Relaxed structures: LuNbO4

In LuNbO4, every Nb atom was replaced by V, Sb or Ta. Each began in the structure of LuNbO4, and the atoms and the lattice relaxed within its symmetry.

LuNbO4 (P21), relaxed in SCAN (VASP):
{"group": "P2_1", "cell": {"a": 5.13, "b": 5.145, "c": 5.337, "beta": 98.63}, "sites": [["Lu", "2a", 0.275, 0.4765, 0.4612], ["Nb", "2a", 0.2816, 0.0588, 0.9608], ["O", "2a", 0.0464, 0.3024, 0.0781], ["O", "2a", 0.1127, 0.1342, 0.6141], ["O", "2a", 0.4371, 0.7741, 0.2066], ["O", "2a", 0.4611, 0.754, 0.7571]]}

LuNbO4 (P21), relaxed in PW91 (SIESTA):
{"group": "P2_1", "cell": {"a": 5.189, "b": 5.195, "c": 5.383, "beta": 98.7}, "sites": [["Lu", "2a", 0.2752, 0.4766, 0.4611], ["Nb", "2a", 0.2813, 0.0601, 0.9611], ["O", "2a", 0.044, 0.2996, 0.0783], ["O", "2a", 0.1131, 0.1336, 0.6137], ["O", "2a", 0.4379, 0.7749, 0.2075], ["O", "2a", 0.4617, 0.7551, 0.7573]]}

LuVO4 (P21), relaxed in PBE (VASP):
{"group": "P2_1", "cell": {"a": 5.221, "b": 5.099, "c": 5.337, "beta": 99.88}, "sites": [["Lu", "2a", 0.4584, 0.5145, 0.2599], ["O", "2a", 0.143, 0.8227, 0.0912], ["O", "2a", 0.2033, 0.2015, 0.4369], ["O", "2a", 0.2441, 0.7084, 0.5519], ["O", "2a", 0.3321, 0.3409, 0.8855], ["V", "2a", 0.0176, 0.4119, 0.6752]]}

LuSbO4 (started in P21212), relaxed in SCAN (VASP):
{"group": "P2_1", "cell": {"a": 5.224, "b": 4.857, "c": 5.847, "beta": 90.01}, "sites": [["Lu", "2a", 0.25, 0.4999, 0.4422], ["O", "2a", 0.0683, 0.2487, 0.1344], ["O", "2a", 0.0861, 0.2094, 0.6704], ["O", "2a", 0.4138, 0.7907, 0.6703], ["O", "2a", 0.4317, 0.7513, 0.1344], ["Sb", "2a", 0.25, 0, 0.9181]]}

LuTaO4 (P21), relaxed in PBE (VASP):
{"group": "P2_1", "cell": {"a": 5.164, "b": 5.196, "c": 5.401, "beta": 98.58}, "sites": [["Lu", "2a", 0.2758, 0.4759, 0.461], ["O", "2a", 0.0454, 0.3115, 0.0722], ["O", "2a", 0.1143, 0.1298, 0.6094], ["O", "2a", 0.4393, 0.7744, 0.2064], ["O", "2a", 0.4632, 0.7534, 0.7604], ["Ta", "2a", 0.2794, 0.055, 0.9574]]}

LuTaO4 (P21), relaxed in SCAN (VASP):
{"group": "P2_1", "cell": {"a": 5.099, "b": 5.146, "c": 5.326, "beta": 98.38}, "sites": [["Lu", "2a", 0.2746, 0.4754, 0.4623], ["O", "2a", 0.0476, 0.3164, 0.0697], ["O", "2a", 0.1169, 0.126, 0.6063], ["O", "2a", 0.4379, 0.7745, 0.2075], ["O", "2a", 0.4626, 0.7529, 0.7605], ["Ta", "2a", 0.28, 0.0549, 0.9581]]}

LuTaO4 (P21), relaxed in PW91 (SIESTA):
{"group": "P2_1", "cell": {"a": 5.157, "b": 5.191, "c": 5.381, "beta": 98.31}, "sites": [["Lu", "2a", 0.2754, 0.4778, 0.4627], ["O", "2a", 0.0445, 0.3117, 0.0713], ["O", "2a", 0.1169, 0.1266, 0.6072], ["O", "2a", 0.4391, 0.7753, 0.2078], ["O", "2a", 0.4646, 0.7543, 0.7607], ["Ta", "2a", 0.2786, 0.0544, 0.9573]]}

LuVO4 (P21), held on the lattice of LuNbO4, relaxed in PBE (VASP):
{"group": "P2_1", "cell": {"a": 5.195, "b": 5.191, "c": 5.398, "beta": 98.95}, "sites": [["Lu", "2a", 0.2624, 0.4811, 0.4649], ["O", "2a", 0.0861, 0.1794, 0.1376], ["O", "2a", 0.1121, 0.1598, 0.669], ["O", "2a", 0.436, 0.8017, 0.193], ["O", "2a", 0.4462, 0.7892, 0.7535], ["V", "2a", 0.3236, 0.0888, 0.98]]}

LuVO4 (P21), held on the lattice of LuNbO4, relaxed in SCAN (VASP):
{"group": "P2_1", "cell": {"a": 5.128, "b": 5.144, "c": 5.338, "beta": 98.62}, "sites": [["Lu", "2a", 0.2628, 0.4823, 0.4669], ["O", "2a", 0.0808, 0.1802, 0.141], ["O", "2a", 0.1117, 0.1593, 0.6707], ["O", "2a", 0.4351, 0.8008, 0.1944], ["O", "2a", 0.4487, 0.7892, 0.7549], ["V", "2a", 0.3209, 0.0882, 0.9814]]}

LuVO4 (P21), held on the lattice of LuNbO4, relaxed in PW91 (SIESTA):
{"group": "P2_1", "cell": {"a": 5.188, "b": 5.196, "c": 5.382, "beta": 98.69}, "sites": [["Lu", "2a", 0.2623, 0.4833, 0.4671], ["O", "2a", 0.0811, 0.1775, 0.1389], ["O", "2a", 0.1132, 0.1585, 0.6691], ["O", "2a", 0.4355, 0.8021, 0.1937], ["O", "2a", 0.4495, 0.79, 0.7532], ["V", "2a", 0.3212, 0.0886, 0.9825]]}
